Relaxed structures: CrFe5Ni

In CrFe5Ni, every Ni atom was replaced by Pd or Pt. Each began in the structure of CrFe5Ni, and the atoms and the lattice relaxed within its symmetry.

CrFe5Pd (R3m), spin-polarized, relaxed in r2SCAN (doubtful):
{"group": "R3m", "cell": {"a": 2.682, "c": 42.851}, "sites": [["Cr", "3a", 0, 0, 0.0004], ["Fe", "3a", 0, 0, 0.1402], ["Fe", "3a", 0, 0, 0.2868], ["Fe", "3a", 0, 0, 0.4268], ["Fe", "3a", 0, 0, 0.5743], ["Fe", "3a", 0, 0, 0.7142], ["Pd", "3a", 0, 0, 0.8573]]}

CrFe5Pt (R3m), spin-polarized, unstable to distortion according to a learned potential, relaxed in r2SCAN (doubtful):
{"group": "R3m", "cell": {"a": 2.694, "c": 42.864}, "sites": [["Cr", "3a", 0, 0, 0.9995], ["Fe", "3a", 0, 0, 0.2857], ["Fe", "3a", 0, 0, 0.4254], ["Fe", "3a", 0, 0, 0.5733], ["Fe", "3a", 0, 0, 0.7131], ["Fe", "3a", 0, 0, 0.8603], ["Pt", "3a", 0, 0, 0.1428]]}

CrFe5Pt (R3m), held on the lattice of CrFe5Ni, spin-polarized, relaxed in PBEsol:
{"group": "R3m", "cell": {"a": 2.438, "c": 42.221}, "sites": [["Cr", "3a", 0, 0, 0.0011], ["Fe", "3a", 0, 0, 0.138], ["Fe", "3a", 0, 0, 0.2868], ["Fe", "3a", 0, 0, 0.427], ["Fe", "3a", 0, 0, 0.5758], ["Fe", "3a", 0, 0, 0.7144], ["Pt", "3a", 0, 0, 0.8569]]}

CrFe5Pt (R3m), held on the lattice of CrFe5Ni, spin-polarized, relaxed in r2SCAN (doubtful):
{"group": "R3m", "cell": {"a": 2.584, "c": 43.118}, "sites": [["Cr", "3a", 0, 0, 0.9989], ["Fe", "3a", 0, 0, 0.2867], ["Fe", "3a", 0, 0, 0.4252], ["Fe", "3a", 0, 0, 0.5741], ["Fe", "3a", 0, 0, 0.7117], ["Fe", "3a", 0, 0, 0.8605], ["Pt", "3a", 0, 0, 0.1429]]}
